Relaxed structures: In5Ga3Se8

A uniaxial stress strained In5Ga3Se8 along [11-20]. Positive strain is tensile. The atoms and the rest of the lattice relaxed, so that the only stress is the imposed one.

In5Ga3Se8 (P3m1), relaxed in r2SCAN+D3(BJ) (VASP):
{"group": "P3m1", "cell": {"a": 3.915, "c": 33.345}, "sites": [["Ga", "1b", "1/3", "2/3", 0.091], ["Ga", "1b", "1/3", "2/3", 0.1641], ["Ga", "1c", "2/3", "1/3", 0.4111], ["In", "1b", "1/3", "2/3", 0.5803], ["In", "1b", "1/3", "2/3", 0.6637], ["In", "1c", "2/3", "1/3", 0.3327], ["In", "1c", "2/3", "1/3", 0.8386], ["In", "1c", "2/3", "1/3", 0.922], ["Se", "1b", "1/3", "2/3", 0.2931], ["Se", "1b", "1/3", "2/3", 0.4438], ["Se", "1b", "1/3", "2/3", 0.7989], ["Se", "1b", "1/3", "2/3", 0.9618], ["Se", "1c", "2/3", "1/3", 0.0586], ["Se", "1c", "2/3", "1/3", 0.1965], ["Se", "1c", "2/3", "1/3", 0.5405], ["Se", "1c", "2/3", "1/3", 0.7034]]}

In5Ga3Se8 (P3m1), relaxed in rev-vdW-DF2 (VASP):
{"group": "P3m1", "cell": {"a": 3.949, "c": 33.275}, "sites": [["Ga", "1b", "1/3", "2/3", 0.0905], ["Ga", "1b", "1/3", "2/3", 0.1645], ["Ga", "1c", "2/3", "1/3", 0.4116], ["In", "1b", "1/3", "2/3", 0.58], ["In", "1b", "1/3", "2/3", 0.6641], ["In", "1c", "2/3", "1/3", 0.3324], ["In", "1c", "2/3", "1/3", 0.8382], ["In", "1c", "2/3", "1/3", 0.9223], ["Se", "1b", "1/3", "2/3", 0.292], ["Se", "1b", "1/3", "2/3", 0.4452], ["Se", "1b", "1/3", "2/3", 0.7976], ["Se", "1b", "1/3", "2/3", 0.9628], ["Se", "1c", "2/3", "1/3", 0.0572], ["Se", "1c", "2/3", "1/3", 0.1977], ["Se", "1c", "2/3", "1/3", 0.5395], ["Se", "1c", "2/3", "1/3", 0.7046]]}

In5Ga3Se8 (P3m1), -1% uniaxial strain along [11-20], relaxed in r2SCAN+D3(BJ) (VASP):
{"group": "Cm", "cell": {"a": 6.801, "b": 3.876, "c": 33.409, "beta": 90.01}, "sites": [["Ga", "2a", 0.1669, 0.5, 0.091], ["Ga", "2a", 0.167, 0.5, 0.1639], ["Ga", "2a", 0.3333, 0, 0.4111], ["In", "2a", 0.1663, 0.5, 0.6635], ["In", "2a", 0.1664, 0.5, 0.5803], ["In", "2a", 0.3333, 0, 0.922], ["In", "2a", 0.3335, 0, 0.8388], ["In", "2a", 0.3336, 0, 0.3328], ["Se", "2a", 0.1649, 0.5, 0.9618], ["Se", "2a", 0.1651, 0.5, 0.7989], ["Se", "2a", 0.1652, 0.5, 0.2931], ["Se", "2a", 0.1657, 0.5, 0.444], ["Se", "2a", 0.3346, 0, 0.0584], ["Se", "2a", 0.3347, 0, 0.1965], ["Se", "2a", 0.3347, 0, 0.7034], ["Se", "2a", 0.3348, 0, 0.5404]]}

In5Ga3Se8 (P3m1), -1% uniaxial strain along [11-20], relaxed in rev-vdW-DF2 (VASP):
{"group": "Cm", "cell": {"a": 6.858, "b": 3.91, "c": 33.344, "beta": 90.0}, "sites": [["Ga", "2a", 0.1674, 0.5, 0.8356], ["Ga", "2a", 0.1674, 0.5, 0.9094], ["Ga", "2a", 0.3325, 0, 0.5885], ["In", "2a", 0.166, 0.5, 0.4199], ["In", "2a", 0.1661, 0.5, 0.336], ["In", "2a", 0.3335, 0, 0.6675], ["In", "2a", 0.3337, 0, 0.1618], ["In", "2a", 0.3338, 0, 0.0779], ["Se", "2a", 0.1649, 0.5, 0.5547], ["Se", "2a", 0.165, 0.5, 0.708], ["Se", "2a", 0.1653, 0.5, 0.2024], ["Se", "2a", 0.1654, 0.5, 0.0372], ["Se", "2a", 0.3344, 0, 0.4606], ["Se", "2a", 0.3345, 0, 0.2954], ["Se", "2a", 0.335, 0, 0.8022], ["Se", "2a", 0.3351, 0, 0.9429]]}

In5Ga3Se8 (P3m1), +1% uniaxial strain along [11-20], relaxed in r2SCAN+D3(BJ) (VASP):
{"group": "Cm", "cell": {"a": 6.763, "b": 3.955, "c": 33.26, "beta": 90.0}, "sites": [["Ga", "2a", 0.1659, 0.5, 0.4115], ["Ga", "2a", 0.3337, 0, 0.0905], ["Ga", "2a", 0.334, 0, 0.1638], ["In", "2a", 0.1657, 0.5, 0.9222], ["In", "2a", 0.1658, 0.5, 0.8386], ["In", "2a", 0.1663, 0.5, 0.3328], ["In", "2a", 0.3345, 0, 0.6638], ["In", "2a", 0.3345, 0, 0.5802], ["Se", "2a", 0.168, 0.5, 0.0582], ["Se", "2a", 0.1683, 0.5, 0.1961], ["Se", "2a", 0.1696, 0.5, 0.7034], ["Se", "2a", 0.1696, 0.5, 0.5406], ["Se", "2a", 0.3306, 0, 0.9618], ["Se", "2a", 0.3307, 0, 0.799], ["Se", "2a", 0.3312, 0, 0.2933], ["Se", "2a", 0.3317, 0, 0.4441]]}

In5Ga3Se8 (P3m1), +1% uniaxial strain along [11-20], relaxed in rev-vdW-DF2 (VASP):
{"group": "Cm", "cell": {"a": 6.822, "b": 3.989, "c": 33.2, "beta": 90.01}, "sites": [["Ga", "2a", 0.1657, 0.5, 0.5884], ["Ga", "2a", 0.3342, 0, 0.8355], ["Ga", "2a", 0.3343, 0, 0.9096], ["In", "2a", 0.1662, 0.5, 0.1619], ["In", "2a", 0.1663, 0.5, 0.6678], ["In", "2a", 0.1663, 0.5, 0.0776], ["In", "2a", 0.3336, 0, 0.3358], ["In", "2a", 0.3336, 0, 0.4201], ["Se", "2a", 0.1685, 0.5, 0.8024], ["Se", "2a", 0.1686, 0.5, 0.2954], ["Se", "2a", 0.1687, 0.5, 0.9428], ["Se", "2a", 0.1687, 0.5, 0.4605], ["Se", "2a", 0.3312, 0, 0.0372], ["Se", "2a", 0.3312, 0, 0.2023], ["Se", "2a", 0.3313, 0, 0.708], ["Se", "2a", 0.3315, 0, 0.5549]]}

In5Ga3Se8 (P3m1), +2% uniaxial strain along [11-20], relaxed in r2SCAN+D3(BJ) (VASP):
{"group": "Cm", "cell": {"a": 6.744, "b": 3.994, "c": 33.186, "beta": 90.0}, "sites": [["Ga", "2a", 0.1642, 0.5, 0.5884], ["Ga", "2a", 0.3351, 0, 0.8362], ["Ga", "2a", 0.3356, 0, 0.9096], ["In", "2a", 0.1648, 0.5, 0.1615], ["In", "2a", 0.1651, 0.5, 0.0776], ["In", "2a", 0.1652, 0.5, 0.6673], ["In", "2a", 0.3352, 0, 0.3361], ["In", "2a", 0.3356, 0, 0.4199], ["Se", "2a", 0.1704, 0.5, 0.804], ["Se", "2a", 0.1708, 0.5, 0.9418], ["Se", "2a", 0.1719, 0.5, 0.2966], ["Se", "2a", 0.1724, 0.5, 0.4594], ["Se", "2a", 0.328, 0, 0.2009], ["Se", "2a", 0.3283, 0, 0.0383], ["Se", "2a", 0.3284, 0, 0.7066], ["Se", "2a", 0.3291, 0, 0.5559]]}

In5Ga3Se8 (P3m1), +2% uniaxial strain along [11-20], relaxed in rev-vdW-DF2 (VASP):
{"group": "Cm", "cell": {"a": 6.803, "b": 4.028, "c": 33.116, "beta": 90.01}, "sites": [["Ga", "2a", 0.1635, 0.5, 0.5883], ["Ga", "2a", 0.3363, 0, 0.8355], ["Ga", "2a", 0.3364, 0, 0.9098], ["In", "2a", 0.1644, 0.5, 0.0774], ["In", "2a", 0.1645, 0.5, 0.1619], ["In", "2a", 0.1647, 0.5, 0.6679], ["In", "2a", 0.3355, 0, 0.3356], ["In", "2a", 0.3356, 0, 0.4202], ["Se", "2a", 0.1716, 0.5, 0.8025], ["Se", "2a", 0.1717, 0.5, 0.9429], ["Se", "2a", 0.1722, 0.5, 0.2954], ["Se", "2a", 0.1723, 0.5, 0.4604], ["Se", "2a", 0.3276, 0, 0.0372], ["Se", "2a", 0.3278, 0, 0.2022], ["Se", "2a", 0.3278, 0, 0.708], ["Se", "2a", 0.3283, 0, 0.5549]]}

In5Ga3Se8 (P3m1), +2% uniaxial strain along [11-20], other dimensions held, relaxed in r2SCAN+D3(BJ) (VASP):
{"group": "Cm", "cell": {"a": 6.782, "b": 3.994, "c": 33.333, "beta": 90.0}, "sites": [["Ga", "2a", 0.1643, 0.5, 0.4111], ["Ga", "2a", 0.3346, 0, 0.1642], ["Ga", "2a", 0.3348, 0, 0.091], ["In", "2a", 0.1651, 0.5, 0.3326], ["In", "2a", 0.1654, 0.5, 0.8385], ["In", "2a", 0.1654, 0.5, 0.9221], ["In", "2a", 0.3354, 0, 0.6637], ["In", "2a", 0.3355, 0, 0.5801], ["Se", "2a", 0.1694, 0.5, 0.1961], ["Se", "2a", 0.1696, 0.5, 0.059], ["Se", "2a", 0.1714, 0.5, 0.7028], ["Se", "2a", 0.1715, 0.5, 0.541], ["Se", "2a", 0.3291, 0, 0.2936], ["Se", "2a", 0.3294, 0, 0.7994], ["Se", "2a", 0.3294, 0, 0.9612], ["Se", "2a", 0.3297, 0, 0.4434]]}

In5Ga3Se8 (P3m1), +2% uniaxial strain along [11-20], other dimensions held, relaxed in rev-vdW-DF2 (VASP):
{"group": "Cm", "cell": {"a": 6.84, "b": 4.028, "c": 33.275, "beta": 90.0}, "sites": [["Ga", "2a", 0.165, 0.5, 0.4116], ["Ga", "2a", 0.3347, 0, 0.1645], ["Ga", "2a", 0.3347, 0, 0.0904], ["In", "2a", 0.1657, 0.5, 0.9224], ["In", "2a", 0.166, 0.5, 0.8381], ["In", "2a", 0.166, 0.5, 0.3322], ["In", "2a", 0.3342, 0, 0.6642], ["In", "2a", 0.3342, 0, 0.5799], ["Se", "2a", 0.1695, 0.5, 0.1972], ["Se", "2a", 0.1696, 0.5, 0.0576], ["Se", "2a", 0.1702, 0.5, 0.7041], ["Se", "2a", 0.1702, 0.5, 0.54], ["Se", "2a", 0.3297, 0, 0.9623], ["Se", "2a", 0.33, 0, 0.2925], ["Se", "2a", 0.33, 0, 0.7982], ["Se", "2a", 0.3303, 0, 0.4447]]}
